Relaxed structures: RuRh4Pt4

The outermost plane of Pt on both faces of a (100) film of RuRh4Pt4 was replaced by Co, Ni or Pd. The film has 18 atoms in its cell. They relaxed, at the in-plane lattice that an earlier step gave it.

A (100) film of RuRh4Pt4, about 8 Å thick (on the ordered crystal's own axes), relaxed in PBEsol:
18
Lattice="3.8281 0 0 0 8.1579 0 0 0 19.8954" pbc="T T F"
Pt 0 0 6.672
Rh 0 2.79 6.681
Rh 0 5.368 6.681
Ru 1.914 4.079 7.836
Pt 1.914 1.399 7.901
Pt 1.914 6.759 7.901
Rh 0 2.745 9.221
Rh 0 5.413 9.221
Pt 0 0 9.383
Pt 1.914 4.079 10.513
Rh 1.914 1.334 10.675
Rh 1.914 6.824 10.675
Pt 0 2.68 11.994
Pt 0 5.478 11.994
Ru 0 0 12.06
Rh 1.914 1.289 13.214
Pt 1.914 4.079 13.224
Rh 1.914 6.869 13.214

A (100) film of RuRh4Pt4, about 8 Å thick (on the ordered crystal's own axes), relaxed in r2SCAN:
18
Lattice="3.8281 0 0 0 8.1579 0 0 0 19.8954" pbc="T T F"
Pt 0 0 6.635
Rh 0 2.79 6.649
Rh 0 5.368 6.649
Ru 1.914 4.079 7.798
Pt 1.914 1.391 7.89
Pt 1.914 6.766 7.89
Rh 0 2.745 9.194
Rh 0 5.413 9.194
Pt 0 0 9.39
Pt 1.914 4.079 10.506
Rh 1.914 1.334 10.701
Rh 1.914 6.824 10.701
Pt 0 2.688 12.005
Pt 0 5.47 12.005
Ru 0 0 12.097
Rh 1.914 1.289 13.246
Rh 1.914 6.869 13.246
Pt 1.914 4.079 13.26

A (100) film of RuRh4Pt4, about 8 Å thick (on the ordered crystal's own axes), with Co for the outermost Pt, spin-polarized, relaxed in PBEsol:
18
Lattice="3.8281 0 0 0 8.1579 0 0 0 19.5522" pbc="T T F"
Rh 0 2.778 6.525
Rh 0 5.38 6.525
Co 0 0 6.656
Pt 1.914 1.362 7.689
Ru 1.914 4.079 7.674
Pt 1.914 6.796 7.689
Rh 0 2.751 9.058
Rh 0 5.407 9.058
Pt 0 0 9.175
Pt 1.914 4.079 10.377
Rh 1.914 1.328 10.494
Rh 1.914 6.83 10.494
Ru 0 0 11.878
Pt 0 2.717 11.863
Pt 0 5.441 11.863
Co 1.914 4.079 12.896
Rh 1.914 1.301 13.027
Rh 1.914 6.857 13.027

A (100) film of RuRh4Pt4, about 8 Å thick (on the ordered crystal's own axes), with Co for the outermost Pt, spin-polarized, relaxed in r2SCAN (doubtful):
18
Lattice="3.8281 0 0 0 8.1579 0 0 0 19.5522" pbc="T T F"
Rh 0 2.772 6.444
Rh 0 5.386 6.444
Co 0 0 6.581
Pt 1.914 1.366 7.623
Ru 1.914 4.079 7.621
Pt 1.914 6.792 7.623
Pt 0 0 9.135
Rh 0 2.762 9.056
Rh 0 5.396 9.056
Pt 1.914 4.079 10.417
Rh 1.914 1.317 10.496
Rh 1.914 6.841 10.496
Ru 0 0 11.931
Pt 0 2.713 11.929
Pt 0 5.445 11.929
Co 1.914 4.079 12.971
Rh 1.914 1.307 13.108
Rh 1.914 6.851 13.108

A (100) film of RuRh4Pt4, about 8 Å thick (on the ordered crystal's own axes), with Ni for the outermost Pt, relaxed in PBEsol:
18
Lattice="3.8281 0 0 0 8.1579 0 0 0 19.5522" pbc="T T F"
Rh 0 2.789 6.531
Rh 0 5.369 6.531
Ni 0 0 6.694
Pt 1.914 1.364 7.708
Ru 1.914 4.079 7.667
Pt 1.914 6.794 7.708
Rh 0 2.743 9.056
Rh 0 5.415 9.056
Pt 0 0 9.198
Pt 1.914 4.079 10.355
Rh 1.914 1.336 10.496
Rh 1.914 6.822 10.496
Pt 0 2.715 11.844
Pt 0 5.443 11.844
Ru 0 0 11.885
Ni 1.914 4.079 12.858
Rh 1.914 1.29 13.021
Rh 1.914 6.868 13.021

A (100) film of RuRh4Pt4, about 8 Å thick (on the ordered crystal's own axes), with Ni for the outermost Pt, relaxed in r2SCAN:
18
Lattice="3.8281 0 0 0 8.1579 0 0 0 19.5522" pbc="T T F"
Rh 0 2.788 6.504
Rh 0 5.37 6.504
Ni 0 0 6.69
Ru 1.914 4.079 7.638
Pt 1.914 1.361 7.69
Pt 1.914 6.797 7.69
Rh 0 2.744 9.033
Rh 0 5.414 9.033
Pt 0 0 9.198
Pt 1.914 4.079 10.354
Rh 1.914 1.335 10.519
Rh 1.914 6.823 10.519
Ru 0 0 11.914
Pt 0 2.718 11.862
Pt 0 5.44 11.862
Ni 1.914 4.079 12.862
Rh 1.914 1.291 13.048
Rh 1.914 6.867 13.048

A (100) film of RuRh4Pt4, about 8 Å thick (on the ordered crystal's own axes), with Pd for the outermost Pt, relaxed in PBEsol:
18
Lattice="3.8281 0 0 0 8.1579 0 0 0 19.5522" pbc="T T F"
Pd 0 0 6.451
Rh 0 2.806 6.524
Rh 0 5.352 6.524
Pt 1.914 1.391 7.741
Ru 1.914 4.079 7.677
Pt 1.914 6.767 7.741
Rh 0 2.75 9.056
Rh 0 5.408 9.056
Pt 0 0 9.179
Pt 1.914 4.079 10.373
Rh 1.914 1.329 10.496
Rh 1.914 6.829 10.496
Pt 0 2.688 11.811
Pt 0 5.47 11.811
Ru 0 0 11.876
Rh 1.914 1.273 13.028
Rh 1.914 6.885 13.028
Pd 1.914 4.079 13.101

A (100) film of RuRh4Pt4, about 8 Å thick (on the ordered crystal's own axes), with Pd for the outermost Pt, relaxed in r2SCAN:
18
Lattice="3.8281 0 0 0 8.1579 0 0 0 19.5522" pbc="T T F"
Pd 0 0 6.402
Rh 0 2.805 6.492
Rh 0 5.353 6.492
Ru 1.914 4.079 7.64
Pt 1.914 1.383 7.731
Pt 1.914 6.775 7.731
Rh 0 2.752 9.031
Rh 0 5.406 9.031
Pt 0 0 9.182
Pt 1.914 4.079 10.371
Rh 1.914 1.327 10.522
Rh 1.914 6.831 10.522
Pt 0 2.696 11.821
Pt 0 5.462 11.821
Ru 0 0 11.912
Rh 1.914 1.274 13.06
Pd 1.914 4.079 13.15
Rh 1.914 6.884 13.06
